Relaxed structures: SbAsO4

In a sheet of SbAsO4, a fraction x of the As atoms was replaced by P. Every composition used one cell of 12 atoms with 2 of these sites, and the atoms and the in-plane lattice relaxed.

A sheet of Sb2AsPO8, relaxed in r2SCAN (VASP):
12
Lattice="-6.8444 0 0 0 -4.8474 0 0 0 16.2023" pbc="T T F"
Sb -5.133 -1.138 6.474
O -2.964 -1.058 6.711
O -0.458 -1.058 6.711
O -5.133 -4.085 7.085
P -1.711 -1.392 7.498
O -1.711 -2.915 7.865
O -5.133 -1.778 8.363
As -5.133 -3.465 8.7
O -1.711 -0.712 8.908
O -6.468 -3.88 9.602
O -3.798 -3.88 9.602
Sb -1.711 -3.725 9.695

A sheet of Sb2AsPO8, relaxed in PBEsol (VASP):
12
Lattice="-6.8934 0 0 0 -4.7964 0 0 0 16.2023" pbc="T T F"
Sb -5.17 -1.127 6.493
O -2.985 -1.048 6.674
O -0.461 -1.048 6.674
O -5.17 -3.995 7.087
P -1.723 -1.4 7.462
O -1.723 -2.941 7.8
O -5.17 -1.704 8.412
As -5.17 -3.412 8.737
O -1.723 -0.758 8.906
O -6.517 -3.828 9.651
O -3.823 -3.828 9.651
Sb -1.723 -3.688 9.666

A sheet of SbPO4, relaxed in r2SCAN (VASP):
12
Lattice="-6.702 0 0 0 -4.8306 0 0 0 16.1551" pbc="T T F"
Sb -5.027 -1.134 6.504
O -2.91 -0.995 6.723
O -0.441 -0.995 6.723
O -5.027 -4.104 7.219
P -1.676 -1.369 7.509
O -1.676 -2.897 7.821
O -5.027 -1.934 8.334
P -5.027 -3.462 8.646
O -1.676 -0.727 8.936
O -6.261 -3.836 9.432
O -3.792 -3.836 9.432
Sb -1.676 -3.697 9.651

A sheet of SbPO4, relaxed in PBEsol (VASP):
12
Lattice="-6.7468 0 0 0 -4.8018 0 0 0 16.1551" pbc="T T F"
Sb -5.06 -1.128 6.526
O -2.929 -0.985 6.694
O -0.444 -0.985 6.694
O -5.06 -4.038 7.216
P -1.687 -1.375 7.483
O -1.687 -2.92 7.769
O -5.06 -1.882 8.386
P -5.06 -3.427 8.672
O -1.687 -0.764 8.94
O -6.302 -3.817 9.461
O -3.818 -3.817 9.461
Sb -1.687 -3.674 9.629
